Relaxed structures: ErVO4

In ErVO4, a fraction x of the Er atoms was replaced by Gd. Every composition used one cell of 12 atoms with 2 of these sites, and the atoms and the lattice relaxed.

ErVO4 (I41/amd), spin-polarized, relaxed in PBE:
{"group": "I4_1/amd", "origin": 2, "cell": {"a": 7.172, "c": 6.288}, "sites": [["Er", "4a", 0, 0.25, 0.875], ["O", "16h", 0, 0.0656, 0.2003], ["V", "4b", 0, 0.25, 0.375]]}
